Crystal record: MoSeTe (P-6m2)

This crystal was derived from WSeTe (P-6m2; itself made from WSe2 by substitution) by replacing W by Mo.

Method
Our DFT code relaxed the cell in PBE+D3(BJ), with our DFT code's soft PAW datasets, plane waves to 420 eV, Gaussian smearing of 0.1 eV. That geometry also served for the hybrid HSE06@PBE (GPAW). A copy was also relaxed with the machine-learned potential SevenNet-l3i5+D3(BJ).

Computing times, on virtual CPUs of a shared Intel Xeon (Granite Rapids) server
Method | k-points | One run
PBE+D3(BJ) (our DFT code) | 12×12×3 | 91 s on 1 CPU
r2SCAN+D3(BJ) (our DFT code) | 12×12×3 | 46 s on 1 CPU
HSE06@PBE (GPAW) | 7×7×2 | not given
G0W0@PBE (ABINIT) | 5×5×1 | not given
SevenNet-l3i5+D3(BJ) | n/a | under 1 s on 1 CPU
One run is the wall time to compute the 6-atom cell from scratch, at fixed geometry with those k-points, plus any analysis of its bands, orbitals and charges, which differs between methods.

The HSE06@PBE k-mesh misses a band edge, which was reached by a step of 0.17 eV along the PBE+D3(BJ) bands. Spin-orbit coupling is left out of the properties listed below, though the crystal holds Te.

Structure
data_MoSeTe
_symmetry_space_group_name_H-M 'P-6m2'
_symmetry_Int_Tables_number 187
_cell_length_a 3.384
_cell_length_b 3.384
_cell_length_c 13.215
_cell_angle_alpha 90
_cell_angle_beta 90
_cell_angle_gamma 120
loop_
_atom_site_label
_atom_site_fract_x
_atom_site_fract_y
_atom_site_fract_z
Se1 0.6667 0.3333 0.376
Te1 0 0 0.1409
Mo1 0 0 0.5
Mo2 0.6667 0.3333 0

Stability
At 0 K, PBE+D3(BJ) finds no imaginary vibration at the zone centre.

Properties
Band gap (eV): PBE+D3(BJ) gives 0.59, HSE06@PBE gives 1.08
Formation energy (eV/atom): PBE+D3(BJ) gives −0.446, SevenNet-l3i5+D3(BJ) gives −0.475
Volume per atom (Å³): PBE+D3(BJ) gives 21.84, SevenNet-l3i5+D3(BJ) gives 22.04
Bulk modulus (GPa): PBE+D3(BJ) gives 52, SevenNet-l3i5+D3(BJ) gives 46

In PBE+D3(BJ) the gap is indirect; the valence edge is mainly Te p; the conduction edge is mainly Mo d. Local-orbital vdW-DF2 in the program SIESTA disagrees on the volume per atom, giving 27.08 Å³. OptB88-vdW in the program Quantum ESPRESSO disagrees on the volume per atom, giving 23.65 Å³.